Crystal record: Li3AlCu12 (Im-3m)

Li3AlCu12 was modelled from AuCu3 (Pm-3m) by replacing Au by Li, then replacing 25% of the Li by Al in an ordered pattern.

Method
We optimised the atoms and lattice with plane-wave r2SCAN in VASP, keeping the symmetry. For comparison we relaxed it with the machine-learned potential SevenNet-l3i5.

Computing times, on virtual CPUs of a shared AMD EPYC server
Method | k-points | One run
r2SCAN (VASP) | 7×7×7 | not given
r2SCAN (GPAW) | 7×7×7 | 11 min on 8 CPUs
SevenNet-l3i5 | n/a | 1.3 s on 1 CPU
One run is the wall time to compute the 16-atom cell from scratch, at fixed geometry with those k-points, plus any analysis of its bands, orbitals and charges, which differs between methods.

The density of states is a broadened average over interpolated bands, and can be 20% or more from the value at the Fermi level itself.

Structure
Cubic, Im-3m (No. 229), with a = 7.211 Å
Cu 24h (0, 0.250, 0.250)
Al 2a (0, 0, 0)
Li 6b (0, 0, 1/2)

Properties
Formation energy (eV/atom): r2SCAN gives −0.064, SevenNet-l3i5 gives −0.081
Volume per atom (Å³): r2SCAN gives 11.72, SevenNet-l3i5 gives 12.11
Bulk modulus (GPa): SevenNet-l3i5 gives 105
Density of states within 0.4 eV of E_F (states/eV per atom): r2SCAN gives 0.30

It has no band gap in r2SCAN, and the states at the Fermi level are mainly Cu d and Cu p.

Stability
At 0 K, SevenNet-l3i5 finds no imaginary vibration at the zone centre. Its r2SCAN energy of mixing from LiCu3 and AlCu3 in the Pm-3m structure is −9 meV/atom.